Relaxed structures: CoNi2Cu

In CoNi2Cu, one Cu atom in 8 was replaced by Mn, Pd or Au. All runs used one cell of 32 atoms, in which the atoms and the lattice relaxed.

CoNi2Cu (P4/mmm), spin-polarized, relaxed in PBEsol:
{"group": "P4/mmm", "cell": {"a": 2.467, "c": 6.963}, "sites": [["Co", "1a", 0, 0, 0], ["Cu", "1b", 0, 0, 0.5], ["Ni", "2h", 0.5, 0.5, 0.2426]]}

Mn substituting for Cu in CoNi2Cu (P4/mmm), 1 in 8, spin-polarized, relaxed in PBEsol:
{"group": "I4/mmm", "cell": {"a": 6.982, "c": 13.956}, "sites": [["Co", "4d", 0, 0.5, 0.25], ["Co", "4e", 0, 0, 0.2494], ["Co", "8f", 0.25, 0.25, 0.25], ["Cu", "2b", 0, 0, 0.5], ["Cu", "4c", 0, 0.5, 0], ["Cu", "8h", 0.2481, 0.2481, 0.5], ["Mn", "2a", 0, 0, 0], ["Ni", "16n", 0, 0.2498, 0.128], ["Ni", "16n", 0, 0.2499, 0.3709]]}

Mn substituting for Cu in CoNi2Cu (P4/mmm), 1 in 8, spin-polarized, relaxed in r2SCAN:
{"group": "I4/mmm", "cell": {"a": 7.031, "c": 14.024}, "sites": [["Co", "4d", 0, 0.5, 0.25], ["Co", "4e", 0, 0, 0.2487], ["Co", "8f", 0.25, 0.25, 0.25], ["Cu", "2b", 0, 0, 0.5], ["Cu", "4c", 0, 0.5, 0], ["Cu", "8h", 0.2472, 0.2472, 0.5], ["Mn", "2a", 0, 0, 0], ["Ni", "16n", 0, 0.2498, 0.371], ["Ni", "16n", 0, 0.251, 0.1281]]}

Pd substituting for Cu in CoNi2Cu (P4/mmm), 1 in 8, spin-polarized, relaxed in PBEsol:
{"group": "I4/mmm", "cell": {"a": 6.993, "c": 14.035}, "sites": [["Co", "4d", 0, 0.5, 0.25], ["Co", "4e", 0, 0, 0.2499], ["Co", "8f", 0.25, 0.25, 0.25], ["Cu", "2b", 0, 0, 0.5], ["Cu", "4c", 0, 0.5, 0], ["Cu", "8h", 0.2457, 0.2457, 0.5], ["Ni", "16n", 0, 0.2494, 0.3706], ["Ni", "16n", 0, 0.2526, 0.1303], ["Pd", "2a", 0, 0, 0]]}

Pd substituting for Cu in CoNi2Cu (P4/mmm), 1 in 8, spin-polarized, relaxed in r2SCAN:
{"group": "I4/mmm", "cell": {"a": 7.038, "c": 14.085}, "sites": [["Co", "4d", 0, 0.5, 0.25], ["Co", "4e", 0, 0, 0.25], ["Co", "8f", 0.25, 0.25, 0.25], ["Cu", "2b", 0, 0, 0.5], ["Cu", "4c", 0, 0.5, 0], ["Cu", "8h", 0.2456, 0.2456, 0.5], ["Ni", "16n", 0, 0.2492, 0.3709], ["Ni", "16n", 0, 0.2526, 0.1301], ["Pd", "2a", 0, 0, 0]]}

Au substituting for Cu in CoNi2Cu (P4/mmm), 1 in 8, spin-polarized, relaxed in PBEsol:
{"group": "I4/mmm", "cell": {"a": 7.009, "c": 14.062}, "sites": [["Au", "2a", 0, 0, 0], ["Co", "4d", 0, 0.5, 0.25], ["Co", "4e", 0, 0, 0.2497], ["Co", "8f", 0.25, 0.25, 0.25], ["Cu", "2b", 0, 0, 0.5], ["Cu", "4c", 0, 0.5, 0], ["Cu", "8h", 0.2434, 0.2434, 0.5], ["Ni", "16n", 0, 0.2489, 0.3702], ["Ni", "16n", 0, 0.2546, 0.1311]]}

Au substituting for Cu in CoNi2Cu (P4/mmm), 1 in 8, spin-polarized, relaxed in r2SCAN:
{"group": "I4/mmm", "cell": {"a": 7.057, "c": 14.112}, "sites": [["Au", "2a", 0, 0, 0], ["Co", "4d", 0, 0.5, 0.25], ["Co", "4e", 0, 0, 0.2499], ["Co", "8f", 0.25, 0.25, 0.25], ["Cu", "2b", 0, 0, 0.5], ["Cu", "4c", 0, 0.5, 0], ["Cu", "8h", 0.2432, 0.2432, 0.5], ["Ni", "16n", 0, 0.2488, 0.3704], ["Ni", "16n", 0, 0.2547, 0.131]]}
